Monoclinic InB5N3Sb3 from first principles

This crystal was derived from AlB5N3P3 (C2; itself made from BN by substitution) by replacing P by Sb, then replacing Al by In.

We optimised the atoms and lattice with plane-wave PBE+D3(BJ) in VASP, keeping the symmetry. We then ran the hybrid HSE06@PBE (GPAW) on the result. For comparison we relaxed it with the machine-learned potential PET-MAD-S 1.6+D3(BJ).

Computing times, on virtual CPUs of a shared server
Method | k-points | One run
PBE+D3(BJ) (VASP) | 6×6×3 | not given
r2SCAN+rVV10 (VASP) | 6×6×3 | not given
HSE06@PBE (GPAW) | 3×3×2 | 3.5 min on 4 CPUs
PET-MAD-S 1.6+D3(BJ) | n/a | 1.1 s on 1 CPU
One run is the wall time to compute the 12-atom cell from scratch, at fixed geometry with those k-points, plus any analysis of its bands, orbitals and charges, which differs between methods.

A machine-learned potential finds that this structure, once disturbed, distorts and gains at least 223 meV per atom.

The crystal is monoclinic (C2). Its primitive cell in extended XYZ format, in Å:
12
Lattice="4.441 -2.5585 0.3891 4.441 2.5585 0.3891 -2.3029 0 9.6444" pbc="T T T"
B -0.969 -0.653 9.678
B 3.29 1.971 5.211
B 7.548 -0.653 0.745
B 5.124 0.016 5.338
B 1.455 0.016 5.084
N 4.767 1.522 5.342
N 1.812 1.522 5.081
N 4.441 2.181 0.389
In 4.441 -0.683 0.389
Sb 0.373 0.457 8.235
Sb 3.29 -1.037 5.211
Sb 6.206 0.457 2.187

At 0 K, PET-MAD-S 1.6+D3(BJ) finds it unstable, with imaginary vibration at the zone centre (down to 64i cm⁻¹). In PBE+D3(BJ) it is unstable against its elements.

Method | Band gap (eV) | Formation energy (eV/atom) | Volume per atom (Å³) | Harmonic-mean electron mass (m_e)
PBE+D3(BJ) | 0.44 | 0.231 | 18.65 | 0.462
HSE06@PBE | 0.84 | n/a | n/a | n/a
PET-MAD-S 1.6+D3(BJ) | n/a | 0.187 | 18.51 | n/a

In PBE+D3(BJ) the gap is indirect; the valence edge is mainly Sb p.